Relaxed structures: ScZrRuIr

In ScZrRuIr, every Ir atom was replaced by Co, Rh or Pt. Each began in the structure of ScZrRuIr, and the atoms and the lattice relaxed within its symmetry.

ScZrRuIr (F-43m), relaxed in LDA (our DFT code):
{"group": "F-43m", "cell": {"a": 6.376}, "sites": [["Ir", "4d", 0.25, 0.25, 0.75], ["Ru", "4c", 0.25, 0.25, 0.25], ["Sc", "4a", 0, 0, 0], ["Zr", "4b", 0, 0, 0.5]]}

ScZrRuIr (F-43m), relaxed in MS-B86bl (VASP):
{"group": "F-43m", "cell": {"a": 6.481}, "sites": [["Ir", "4d", 0.25, 0.25, 0.75], ["Ru", "4c", 0.25, 0.25, 0.25], ["Sc", "4a", 0, 0, 0], ["Zr", "4b", 0, 0, 0.5]]}

ScZrRuIr (F-43m), relaxed in r2SCAN+rVV10 (our DFT code):
{"group": "F-43m", "cell": {"a": 6.457}, "sites": [["Ir", "4d", 0.25, 0.25, 0.75], ["Ru", "4c", 0.25, 0.25, 0.25], ["Sc", "4a", 0, 0, 0], ["Zr", "4b", 0, 0, 0.5]]}

ScZrRuCo (F-43m), relaxed in LDA (our DFT code):
{"group": "F-43m", "cell": {"a": 6.256}, "sites": [["Co", "4d", 0.25, 0.25, 0.75], ["Ru", "4c", 0.25, 0.25, 0.25], ["Sc", "4a", 0, 0, 0], ["Zr", "4b", 0, 0, 0.5]]}

ScZrRuCo (F-43m), relaxed in MS-B86bl (VASP) (doubtful: a missing or small moment may come from starting with too little spin, or none):
{"group": "F-43m", "cell": {"a": 6.391}, "sites": [["Co", "4d", 0.25, 0.25, 0.75], ["Ru", "4c", 0.25, 0.25, 0.25], ["Sc", "4a", 0, 0, 0], ["Zr", "4b", 0, 0, 0.5]]}

ScZrRuCo (F-43m), relaxed in HSE06 (our DFT code) (doubtful: a missing or small moment may come from starting with too little spin, or none):
{"group": "F-43m", "cell": {"a": 6.363}, "sites": [["Co", "4d", 0.25, 0.25, 0.75], ["Ru", "4c", 0.25, 0.25, 0.25], ["Sc", "4a", 0, 0, 0], ["Zr", "4b", 0, 0, 0.5]]}

ScZrRuRh (F-43m), relaxed in LDA (our DFT code):
{"group": "F-43m", "cell": {"a": 6.364}, "sites": [["Rh", "4d", 0.25, 0.25, 0.75], ["Ru", "4c", 0.25, 0.25, 0.25], ["Sc", "4a", 0, 0, 0], ["Zr", "4b", 0, 0, 0.5]]}

ScZrRuRh (F-43m), relaxed in MS-B86bl (VASP):
{"group": "F-43m", "cell": {"a": 6.485}, "sites": [["Rh", "4d", 0.25, 0.25, 0.75], ["Ru", "4c", 0.25, 0.25, 0.25], ["Sc", "4a", 0, 0, 0], ["Zr", "4b", 0, 0, 0.5]]}

ScZrRuRh (F-43m), relaxed in r2SCAN+rVV10 (our DFT code):
{"group": "F-43m", "cell": {"a": 6.452}, "sites": [["Rh", "4d", 0.25, 0.25, 0.75], ["Ru", "4c", 0.25, 0.25, 0.25], ["Sc", "4a", 0, 0, 0], ["Zr", "4b", 0, 0, 0.5]]}

ScZrRuRh (F-43m), relaxed in HSE06 (our DFT code):
{"group": "F-43m", "cell": {"a": 6.457}, "sites": [["Rh", "4d", 0.25, 0.25, 0.75], ["Ru", "4c", 0.25, 0.25, 0.25], ["Sc", "4a", 0, 0, 0], ["Zr", "4b", 0, 0, 0.5]]}

ScZrRuPt (F-43m), relaxed in PBEsol (VASP):
{"group": "F-43m", "cell": {"a": 6.488}, "sites": [["Pt", "4d", 0.25, 0.25, 0.75], ["Ru", "4c", 0.25, 0.25, 0.25], ["Sc", "4a", 0, 0, 0], ["Zr", "4b", 0, 0, 0.5]]}

ScZrRuPt (F-43m), relaxed in LDA (our DFT code):
{"group": "F-43m", "cell": {"a": 6.432}, "sites": [["Pt", "4d", 0.25, 0.25, 0.75], ["Ru", "4c", 0.25, 0.25, 0.25], ["Sc", "4a", 0, 0, 0], ["Zr", "4b", 0, 0, 0.5]]}

ScZrRuPt (F-43m), relaxed in MS-B86bl (VASP):
{"group": "F-43m", "cell": {"a": 6.546}, "sites": [["Pt", "4d", 0.25, 0.25, 0.75], ["Ru", "4c", 0.25, 0.25, 0.25], ["Sc", "4a", 0, 0, 0], ["Zr", "4b", 0, 0, 0.5]]}

ScZrRuPt (F-43m), relaxed in r2SCAN+rVV10 (our DFT code):
{"group": "F-43m", "cell": {"a": 6.519}, "sites": [["Pt", "4d", 0.25, 0.25, 0.75], ["Ru", "4c", 0.25, 0.25, 0.25], ["Sc", "4a", 0, 0, 0], ["Zr", "4b", 0, 0, 0.5]]}

ScZrRuPt (F-43m), relaxed in HSE06 (our DFT code):
{"group": "F-43m", "cell": {"a": 6.528}, "sites": [["Pt", "4d", 0.25, 0.25, 0.75], ["Ru", "4c", 0.25, 0.25, 0.25], ["Sc", "4a", 0, 0, 0], ["Zr", "4b", 0, 0, 0.5]]}

ScZrRuCo (F-43m), held on the lattice of ScZrRuIr, spin-polarized, relaxed in r2SCAN (our DFT code):
{"group": "F-43m", "cell": {"a": 6.476}, "sites": [["Co", "4d", 0.25, 0.25, 0.75], ["Ru", "4c", 0.25, 0.25, 0.25], ["Sc", "4a", 0, 0, 0], ["Zr", "4b", 0, 0, 0.5]]}

ScZrRuCo (F-43m), held on the lattice of ScZrRuIr, spin-polarized, relaxed in PBEsol (VASP):
{"group": "F-43m", "cell": {"a": 6.428}, "sites": [["Co", "4d", 0.25, 0.25, 0.75], ["Ru", "4c", 0.25, 0.25, 0.25], ["Sc", "4a", 0, 0, 0], ["Zr", "4b", 0, 0, 0.5]]}

ScZrRuCo (F-43m), held on the lattice of ScZrRuIr, spin-polarized, relaxed in LDA (our DFT code):
{"group": "F-43m", "cell": {"a": 6.376}, "sites": [["Co", "4d", 0.25, 0.25, 0.75], ["Ru", "4c", 0.25, 0.25, 0.25], ["Sc", "4a", 0, 0, 0], ["Zr", "4b", 0, 0, 0.5]]}

ScZrRuCo (F-43m), held on the lattice of ScZrRuIr, spin-polarized, relaxed in MS-B86bl (VASP):
{"group": "F-43m", "cell": {"a": 6.481}, "sites": [["Co", "4d", 0.25, 0.25, 0.75], ["Ru", "4c", 0.25, 0.25, 0.25], ["Sc", "4a", 0, 0, 0], ["Zr", "4b", 0, 0, 0.5]]}

ScZrRuCo (F-43m), held on the lattice of ScZrRuIr, spin-polarized, relaxed in r2SCAN+rVV10 (our DFT code):
{"group": "F-43m", "cell": {"a": 6.457}, "sites": [["Co", "4d", 0.25, 0.25, 0.75], ["Ru", "4c", 0.25, 0.25, 0.25], ["Sc", "4a", 0, 0, 0], ["Zr", "4b", 0, 0, 0.5]]}

ScZrRuCo (F-43m), held on the lattice of ScZrRuIr, spin-polarized, relaxed in HSE06 (our DFT code):
{"group": "F-43m", "cell": {"a": 6.462}, "sites": [["Co", "4d", 0.25, 0.25, 0.75], ["Ru", "4c", 0.25, 0.25, 0.25], ["Sc", "4a", 0, 0, 0], ["Zr", "4b", 0, 0, 0.5]]}
